Relaxed structures: TaSi2

One point defect at a time was put into TaSi2: Ta vacancy; B interstitial. The perfect cell has 36 atoms. Its lattice was held, and the atoms relaxed.

A neutral Ta vacancy in TaSi2 (Fddd), 36-atom cell, relaxed in PBE (VASP):
{"group": "C222", "cell": {"a": 8.661, "b": 14.402, "c": 8.535}, "sites": [["Si", "4i", 0, 0, 0.1534], ["Si", "4j", 0, 0.5, 0.3477], ["Si", "4k", 0.25, 0.25, 0.5987], ["Si", "4k", 0.25, 0.25, 0.9025], ["Si", "8l", 0, 0.333, 0.8454], ["Si", "8l", 0.0002, 0.1628, 0.6515], ["Si", "8l", 0.2393, 0.0768, 0.4215], ["Si", "8l", 0.2496, 0.0838, 0.1007], ["Ta", "2b", 0, 0.5, 0], ["Ta", "4g", 0, 0.1672, 0], ["Ta", "4h", 0, 0.3333, 0.5], ["Ta", "4k", 0.25, 0.25, 0.2542], ["Ta", "8l", 0.248, 0.4156, 0.7508]]}

A neutral B interstitial in TaSi2 (Fddd), 36-atom cell, relaxed in PBE (VASP):
{"group": "C2", "cell": {"a": 14.402, "b": 8.661, "c": 8.535, "beta": 90.0}, "sites": [["B", "2a", 0, 0.9569, 0], ["Si", "4c", 0.0009, 0.3349, 0.6511], ["Si", "4c", 0.0061, 0.8141, 0.8199], ["Si", "4c", 0.0827, 0.0848, 0.4008], ["Si", "4c", 0.0841, 0.5842, 0.5961], ["Si", "4c", 0.0853, 0.5829, 0.9035], ["Si", "4c", 0.09, 0.1045, 0.108], ["Si", "4c", 0.167, 0.8366, 0.6507], ["Si", "4c", 0.1671, 0.8352, 0.3493], ["Si", "4c", 0.1682, 0.3367, 0.8486], ["Si", "4c", 0.1722, 0.3431, 0.1491], ["Si", "4c", 0.2483, 0.0856, 0.601], ["Si", "4c", 0.249, 0.0901, 0.9057], ["Ta", "2a", 0, 0.3428, 0], ["Ta", "2b", 0, 0.8366, 0.5], ["Ta", "4c", 0.0811, 0.0852, 0.7616], ["Ta", "4c", 0.0858, 0.5811, 0.2512], ["Ta", "4c", 0.1625, 0.8378, 0.0003], ["Ta", "4c", 0.1668, 0.3348, 0.4981], ["Ta", "4c", 0.2498, 0.0863, 0.2526]]}
